Relaxed structures: Na2TaNbO6

One point defect at a time was put into Na2TaNbO6: Nb vacancy; Na-on-Nb antisite; Na-on-Ta antisite. The perfect cell has 40 atoms. Its lattice was held, and the atoms relaxed.

A neutral Nb vacancy in Na2TaNbO6 (R-3), 40-atom cell, spin-polarized, relaxed in PBEsol (VASP):
{"group": "R-3", "cell": {"a": 10.993, "c": 13.592}, "sites": [["Na", "6c", 0, 0, 0.2334], ["Na", "18f", 0.0251, 0.5124, 0.7434], ["Nb", "9e", 0, 0.5, 0], ["O", "18f", 0.0118, 0.2336, 0.7377], ["O", "18f", 0.0147, 0.2785, 0.2364], ["O", "18f", 0.0447, 0.1659, 0.4148], ["O", "18f", 0.0828, 0.9138, 0.9159], ["Ta", "3b", 0, 0, 0.5], ["Ta", "9d", 0, 0.5, 0.5]]}

A neutral Na-on-Nb antisite in Na2TaNbO6 (R-3), 40-atom cell, spin-polarized, relaxed in PBEsol (VASP):
{"group": "R-3", "cell": {"a": 10.993, "c": 13.592}, "sites": [["Na", "3a", 0, 0, 0], ["Na", "6c", 0, 0, 0.2237], ["Na", "18f", 0.002, 0.4987, 0.2567], ["Nb", "9e", 0, 0.5, 0], ["O", "18f", 0.0046, 0.7193, 0.7441], ["O", "18f", 0.0048, 0.7866, 0.2474], ["O", "18f", 0.0422, 0.8655, 0.9115], ["O", "18f", 0.057, 0.1685, 0.418], ["Ta", "3b", 0, 0, 0.5], ["Ta", "9d", 0, 0.5, 0.5]]}

A neutral Na-on-Ta antisite in Na2TaNbO6 (R-3), 40-atom cell, spin-polarized, relaxed in PBEsol (VASP):
{"group": "R-3", "cell": {"a": 10.993, "c": 13.592}, "sites": [["Na", "3b", 0, 0, 0.5], ["Na", "6c", 0, 0, 0.2753], ["Na", "18f", 0.0007, 0.5023, 0.7565], ["Nb", "3a", 0, 0, 0], ["Nb", "9e", 0, 0.5, 0], ["O", "18f", 0.0039, 0.2854, 0.2447], ["O", "18f", 0.0046, 0.2174, 0.7474], ["O", "18f", 0.0453, 0.1787, 0.4118], ["O", "18f", 0.0556, 0.8877, 0.9181], ["Ta", "9d", 0, 0.5, 0.5]]}
